Relaxed structures: ZrC

Hydrostatic pressure was applied to ZrC. The atoms and the lattice relaxed at each pressure.

ZrC (Fm-3m), at 2 GPa, relaxed in PBEsol (our DFT code):
{"group": "Fm-3m", "cell": {"a": 4.656}, "sites": [["C", "4b", 0, 0, 0.5], ["Zr", "4a", 0, 0, 0]]}

ZrC (Fm-3m), at 2 GPa, relaxed in PBE (VASP):
{"group": "Fm-3m", "cell": {"a": 4.697}, "sites": [["C", "4b", 0, 0, 0.5], ["Zr", "4a", 0, 0, 0]]}

ZrC (Fm-3m), at 2 GPa, relaxed in r2SCAN (our DFT code):
{"group": "Fm-3m", "cell": {"a": 4.698}, "sites": [["C", "4b", 0, 0, 0.5], ["Zr", "4a", 0, 0, 0]]}

ZrC (Fm-3m), at 4 GPa, relaxed in r2SCAN (our DFT code):
{"group": "Fm-3m", "cell": {"a": 4.685}, "sites": [["C", "4b", 0, 0, 0.5], ["Zr", "4a", 0, 0, 0]]}
